CdZn5SSe5 (Pm)

CdZn5SSe5 was built from MgZn5SSe5 (Pm; itself made from ZnSe by substitution) by replacing Mg by Cd.

How was it computed?
We optimised the atoms and lattice with plane-wave r2SCAN in our DFT code, keeping the symmetry. We then ran the hybrid HSE06 (VASP) on the result. For comparison we relaxed it with PBEsol (our DFT code).

Computing times, on virtual CPUs of a shared AMD EPYC server
Method | k-points | One run
r2SCAN (our DFT code) | 4×6×3 | 2.2 min on 1 CPU
PBEsol (our DFT code) | 4×6×3 | 88 s on 1 CPU
MN15-L (VASP) | 4×6×3 | not given
r2SCAN+D4 (our DFT code) | 4×6×3 | 81 s on 1 CPU
HSE06 (VASP) | 2×3×2 | not given
DD-r2SCANH (VASP) | 2×3×2 | not given
One run is the wall time to compute the 12-atom cell from scratch, at fixed geometry with those k-points, plus any analysis of its bands, orbitals and charges, which differs between methods. One run of DD-r2SCANH (VASP) leaves out the run for its permittivity.

The formation energy's elemental references include the S8 molecule.

What does the calculation predict?
Band gap (eV): r2SCAN gives 1.70, HSE06 gives 2.28, PBEsol gives 1.10
Formation energy (eV/atom): r2SCAN gives −0.842, PBEsol gives −0.664
Volume per atom (Å³): r2SCAN gives 23.10, PBEsol gives 22.67
Mean static permittivity: r2SCAN gives 9.5
Bulk modulus (GPa): PBEsol gives 64

In r2SCAN the gap is direct; the valence edge is mainly Se p; the conduction edge is mainly Zn s and Se s.

What is known of its stability?
At 0 K, r2SCAN finds no imaginary vibration at the zone centre.

Where are the atoms?
data_CdZn5SSe5
_symmetry_space_group_name_H-M 'Pm'
_symmetry_Int_Tables_number 6
_cell_length_a 6.991
_cell_length_b 4.016
_cell_length_c 9.872
_cell_angle_alpha 90
_cell_angle_beta 90.05
_cell_angle_gamma 90
loop_
_atom_site_label
_atom_site_fract_x
_atom_site_fract_y
_atom_site_fract_z
Cd1 0.8445 0.5 0.6675
S1 0.1843 0.5 0.5801
Zn1 0.0052 0 0.0107
Zn2 0.4938 0.5 0.9964
Zn3 0.325 0 0.6595
Zn4 0.1709 0.5 0.343
Zn5 0.6639 0 0.3243
Se1 0.8347 0.5 0.9333
Se2 0.329 0 0.9103
Se3 0.004 0 0.2594
Se4 0.6496 0 0.5709
Se5 0.495 0.5 0.2446